Relaxed structures: Sb2Te

Biaxial strain was applied to Sb2Te in the (10-10) plane. Positive strain is tensile. The atoms and the rest of the lattice relaxed, so that the only stress is the imposed one.

Sb2Te (P-3m1), relaxed in vdW-DF-cx (SIESTA):
{"group": "P-3m1", "cell": {"a": 4.338, "c": 17.494}, "sites": [["Sb", "2c", 0, 0, 0.3465], ["Sb", "2d", "1/3", "2/3", 0.1124], ["Sb", "2d", "1/3", "2/3", 0.4354], ["Te", "1a", 0, 0, 0], ["Te", "2d", "1/3", "2/3", 0.7892]]}

Sb2Te (P-3m1), -0.75% biaxial strain in the (10-10) plane, relaxed in r2SCAN+D3(BJ) (our DFT code):
{"group": "C2/m", "cell": {"a": 7.507, "b": 4.275, "c": 17.634, "beta": 90.44}, "sites": [["Sb", "4i", 0.0003, 0, 0.6514], ["Sb", "4i", 0.1663, 0.5, 0.5655], ["Sb", "4i", 0.1668, 0.5, 0.8893], ["Te", "2a", 0, 0, 0], ["Te", "4i", 0.1677, 0.5, 0.2062]]}

Sb2Te (P-3m1), -0.75% biaxial strain in the (10-10) plane, relaxed in rVV10 (our DFT code):
{"group": "C2/m", "cell": {"a": 7.685, "b": 4.377, "c": 17.853, "beta": 90.41}, "sites": [["Sb", "4i", 0.0001, 0, 0.6532], ["Sb", "4i", 0.1663, 0.5, 0.5671], ["Sb", "4i", 0.1666, 0.5, 0.8884], ["Te", "2a", 0, 0, 0], ["Te", "4i", 0.1673, 0.5, 0.207]]}

Sb2Te (P-3m1), -0.75% biaxial strain in the (10-10) plane, relaxed in HSE06+D3(BJ) (our DFT code):
{"group": "C2/m", "cell": {"a": 7.394, "b": 4.206, "c": 16.99, "beta": 90.43}, "sites": [["Sb", "4i", 0.0001, 0, 0.653], ["Sb", "4i", 0.1666, 0.5, 0.5641], ["Sb", "4i", 0.1669, 0.5, 0.8873], ["Te", "2a", 0, 0, 0], ["Te", "4i", 0.1669, 0.5, 0.2111]]}

Sb2Te (P-3m1), -0.75% biaxial strain in the (10-10) plane, relaxed in vdW-DF-cx (SIESTA):
{"group": "C2/m", "cell": {"a": 7.568, "b": 4.306, "c": 17.366, "beta": 90.46}, "sites": [["Sb", "4i", 0.0004, 0, 0.6538], ["Sb", "4i", 0.1667, 0.5, 0.5644], ["Sb", "4i", 0.167, 0.5, 0.8873], ["Te", "2a", 0, 0, 0], ["Te", "4i", 0.1671, 0.5, 0.2116]]}

Sb2Te (P-3m1), +0.75% biaxial strain in the (10-10) plane, relaxed in r2SCAN+D3(BJ) (our DFT code):
{"group": "C2/m", "cell": {"a": 7.415, "b": 4.34, "c": 17.895, "beta": 90.44}, "sites": [["Sb", "4i", 0.0003, 0, 0.6505], ["Sb", "4i", 0.1667, 0.5, 0.1096], ["Sb", "4i", 0.1669, 0.5, 0.4341], ["Te", "2a", 0, 0, 0], ["Te", "4i", 0.1657, 0.5, 0.7962]]}

Sb2Te (P-3m1), +0.75% biaxial strain in the (10-10) plane, relaxed in rVV10 (our DFT code):
{"group": "C2/m", "cell": {"a": 7.592, "b": 4.443, "c": 18.118, "beta": 90.4}, "sites": [["Sb", "4i", 0.0001, 0, 0.6529], ["Sb", "4i", 0.1667, 0.5, 0.1108], ["Sb", "4i", 0.1669, 0.5, 0.4321], ["Te", "2a", 0, 0, 0], ["Te", "4i", 0.1662, 0.5, 0.7949]]}

Sb2Te (P-3m1), +0.75% biaxial strain in the (10-10) plane, relaxed in HSE06+D3(BJ) (our DFT code):
{"group": "C2/m", "cell": {"a": 7.289, "b": 4.27, "c": 17.242, "beta": 90.44}, "sites": [["Sb", "4i", 0.0002, 0, 0.6526], ["Sb", "4i", 0.1664, 0.5, 0.1121], ["Sb", "4i", 0.1668, 0.5, 0.4354], ["Te", "2a", 0, 0, 0], ["Te", "4i", 0.1661, 0.5, 0.7905]]}

Sb2Te (P-3m1), +0.75% biaxial strain in the (10-10) plane, relaxed in vdW-DF-cx (SIESTA):
{"group": "C2/m", "cell": {"a": 7.459, "b": 4.371, "c": 17.624, "beta": 90.45}, "sites": [["Sb", "4i", 0.0002, 0, 0.6534], ["Sb", "4i", 0.1664, 0.5, 0.1121], ["Sb", "4i", 0.1667, 0.5, 0.435], ["Te", "2a", 0, 0, 0], ["Te", "4i", 0.1663, 0.5, 0.79]]}

Sb2Te (P-3m1), +1.5% biaxial strain in the (10-10) plane, relaxed in r2SCAN+D3(BJ) (our DFT code):
{"group": "C2/m", "cell": {"a": 7.372, "b": 4.372, "c": 18.027, "beta": 90.87}, "sites": [["Sb", "4i", 0.0006, 0, 0.6501], ["Sb", "4i", 0.1669, 0.5, 0.4338], ["Sb", "4i", 0.167, 0.5, 0.1091], ["Te", "2a", 0, 0, 0], ["Te", "4i", 0.1651, 0.5, 0.7974]]}

Sb2Te (P-3m1), +1.5% biaxial strain in the (10-10) plane, relaxed in rVV10 (our DFT code):
{"group": "C2/m", "cell": {"a": 7.545, "b": 4.476, "c": 18.251, "beta": 90.81}, "sites": [["Sb", "4i", 0.0002, 0, 0.6528], ["Sb", "4i", 0.1668, 0.5, 0.1103], ["Sb", "4i", 0.1669, 0.5, 0.4315], ["Te", "2a", 0, 0, 0], ["Te", "4i", 0.1658, 0.5, 0.7959]]}

Sb2Te (P-3m1), +1.5% biaxial strain in the (10-10) plane, relaxed in HSE06+D3(BJ) (our DFT code):
{"group": "C2/m", "cell": {"a": 7.241, "b": 4.302, "c": 17.369, "beta": 90.87}, "sites": [["Sb", "4i", 0.0004, 0, 0.6523], ["Sb", "4i", 0.1665, 0.5, 0.1118], ["Sb", "4i", 0.1667, 0.5, 0.4351], ["Te", "2a", 0, 0, 0], ["Te", "4i", 0.1659, 0.5, 0.7913]]}

Sb2Te (P-3m1), +1.5% biaxial strain in the (10-10) plane, relaxed in vdW-DF-cx (SIESTA):
{"group": "C2/m", "cell": {"a": 7.403, "b": 4.403, "c": 17.754, "beta": 90.94}, "sites": [["Sb", "4i", 0.0004, 0, 0.6535], ["Sb", "4i", 0.1663, 0.5, 0.1116], ["Sb", "4i", 0.167, 0.5, 0.4345], ["Te", "2a", 0, 0, 0], ["Te", "4i", 0.1659, 0.5, 0.7909]]}

Sb2Te (P-3m1), +1.5% biaxial strain in the (10-10) plane, other dimensions held, relaxed in r2SCAN+D3(BJ) (our DFT code):
{"group": "C2/m", "cell": {"a": 7.461, "b": 4.372, "c": 18.033, "beta": 90.0}, "sites": [["Sb", "4i", 0.0006, 0, 0.6499], ["Sb", "4i", 0.1652, 0.5, 0.8913], ["Sb", "4i", 0.1662, 0.5, 0.5664], ["Te", "2a", 0, 0, 0], ["Te", "4i", 0.1688, 0.5, 0.2017]]}

Sb2Te (P-3m1), +1.5% biaxial strain in the (10-10) plane, other dimensions held, relaxed in rVV10 (our DFT code):
{"group": "C2/m", "cell": {"a": 7.638, "b": 4.476, "c": 18.258, "beta": 90.0}, "sites": [["Sb", "4i", 0.0003, 0, 0.6528], ["Sb", "4i", 0.1656, 0.5, 0.8899], ["Sb", "4i", 0.1658, 0.5, 0.5688], ["Te", "2a", 0, 0, 0], ["Te", "4i", 0.1687, 0.5, 0.2033]]}

Sb2Te (P-3m1), +1.5% biaxial strain in the (10-10) plane, other dimensions held, relaxed in HSE06+D3(BJ) (our DFT code):
{"group": "C2/m", "cell": {"a": 7.341, "b": 4.302, "c": 17.375, "beta": 90.0}, "sites": [["Sb", "4i", 0.0001, 0, 0.3477], ["Sb", "4i", 0.1655, 0.5, 0.5654], ["Sb", "4i", 0.1656, 0.5, 0.8886], ["Te", "2a", 0, 0, 0], ["Te", "4i", 0.1683, 0.5, 0.2077]]}

Sb2Te (P-3m1), +1.5% biaxial strain in the (10-10) plane, other dimensions held, relaxed in vdW-DF-cx (SIESTA):
{"group": "C2/m", "cell": {"a": 7.514, "b": 4.403, "c": 17.76, "beta": 90.0}, "sites": [["Sb", "4i", 0.0003, 0, 0.6533], ["Sb", "4i", 0.1655, 0.5, 0.8887], ["Sb", "4i", 0.1657, 0.5, 0.5659], ["Te", "2a", 0, 0, 0], ["Te", "4i", 0.1685, 0.5, 0.2081]]}
